Relaxed structures: Co2Pt2Cu3

Films of Co2Pt2Cu3 were cut with (001) or (100) faces. Each has the bulk's composition, and bare surfaces. Indices refer to the conventional cell of the ordered crystal (C2/m). The in-plane lattice was held at the bulk's, and all atoms relaxed.

The (001) surface of Co2Pt2Cu3 (C2/m), 11.9 Å film, spin-polarized, relaxed in r2SCAN:
14
Lattice="2.6724 0 0 -1.3362 5.5532 0 0 0 24.1599" pbc="T T F"
Co 1.336 1.66 6.63
Cu 1.336 5.259 7.341
Pt 0 3.176 8.091
Cu 1.336 1.161 9.109
Pt 1.336 4.681 10.005
Cu 0 2.551 10.827
Co 1.336 0.563 11.668
Co 1.336 4.062 12.492
Cu 0 2.074 13.333
Pt 0 5.497 14.155
Cu 1.336 3.464 15.051
Pt 0 1.449 16.069
Cu 0 4.919 16.819
Co 1.336 2.965 17.53

The (001) surface of Co2Pt2Cu3 (C2/m), 11.9 Å film, spin-polarized, relaxed in PBEsol:
14
Lattice="2.6543 0 0 -1.3272 5.4593 0 0 0 24.1599" pbc="T T F"
Co 1.327 1.635 6.663
Cu 1.327 5.22 7.379
Pt 0 3.143 8.096
Cu 1.327 1.167 9.139
Pt 1.327 4.6 10.012
Cu 0 2.501 10.859
Co 1.327 0.511 11.687
Co 1.327 4.036 12.473
Cu 0 2.046 13.301
Pt 0 5.406 14.148
Cu 1.327 3.38 15.021
Pt 0 1.404 16.063
Cu 0 4.786 16.781
Co 1.327 2.912 17.497

The (100) surface of Co2Pt2Cu3 (C2/m), 10.2 Å film, spin-polarized, relaxed in r2SCAN:
14
Lattice="2.6724 0 0 0 6.453 0 0 0 22.498" pbc="T T F"
Pt 1.336 1.053 6.527
Co 0 5.494 7.301
Cu 1.336 3.398 7.906
Cu 0 1.326 8.652
Cu 1.336 5.555 9.372
Co 0 3.491 10.143
Pt 1.336 1.405 10.853
Pt 0 5.581 11.645
Co 1.336 3.494 12.355
Cu 0 1.43 13.126
Cu 1.336 5.659 13.846
Cu 0 3.588 14.592
Co 1.336 1.492 15.197
Pt 0 5.932 15.971

The (100) surface of Co2Pt2Cu3 (C2/m), 10.2 Å film, spin-polarized, relaxed in PBEsol:
14
Lattice="2.6543 0 0 0 6.3882 0 0 0 22.498" pbc="T T F"
Pt 1.327 1.021 6.571
Co 0 5.443 7.351
Cu 1.327 3.368 7.925
Cu 0 1.313 8.685
Cu 1.327 5.483 9.375
Co 0 3.449 10.19
Pt 1.327 1.391 10.869
Pt 0 5.524 11.629
Co 1.327 3.467 12.308
Cu 0 1.432 13.123
Cu 1.327 5.602 13.813
Cu 0 3.547 14.573
Co 1.327 1.472 15.147
Pt 0 5.895 15.927
